Cubic NaCd3 from first principles

NaCd3 was built from NaPb3 (Pm-3m) by replacing Pb by Cd.

VASP relaxed the cell in PBEsol, with PBE PAW potentials (Na_pv, Cd), a 450 eV cutoff, Gaussian smearing of 0.1 eV. A copy was also relaxed with the machine-learned potential PET-MAD-S 1.6.

Computing times, on virtual CPUs of a shared Intel Xeon server
Method | k-points | One run
PBEsol (VASP) | 8×8×8 | 18 s on 1 CPU
PET-MAD-S 1.6 | n/a | under 1 s on 1 CPU
One run is the wall time to compute the 4-atom cell from scratch, at fixed geometry with those k-points, plus any analysis of its bands, orbitals and charges, which differs between methods.

The Fermi velocity is from interpolated bands, which at times puts it 10 to 20% too low. The density of states is a broadened average over interpolated bands, and can be 20% or more from the value at the Fermi level itself.

The crystal is cubic (Pm-3m). Its primitive cell in fractional coordinates:
a, b, c = 4.45, 4.45, 4.45 Å; α, β, γ = 90°, 90°, 90°
Na 0 0 0
Cd 0 0.5 0.5
Cd 0.5 0.5 0
Cd 0.5 0 0.5

Formation energy (eV/atom): PBEsol gives −0.032, PET-MAD-S 1.6 gives −0.066
Volume per atom (Å³): PBEsol gives 22.03, PET-MAD-S 1.6 gives 22.72
Bulk modulus (GPa): PBEsol gives 39, PET-MAD-S 1.6 gives 34
Density of states at E_F (states/eV per atom): PBEsol gives 0.35
Shear modulus (GPa): PBEsol gives 14, PET-MAD-S 1.6 gives 12
Debye temperature from elasticity (K): PBEsol gives 168, PET-MAD-S 1.6 gives 162
Highest phonon at Γ (cm⁻¹): PBEsol gives 191, PET-MAD-S 1.6 gives 185
Mean Fermi velocity (10⁵ m/s): PBEsol gives 11.5

It has no band gap in PBEsol, and the states at the Fermi level are mainly Cd p and Cd s.

At 0 K, PBEsol finds no imaginary vibration at the zone centre.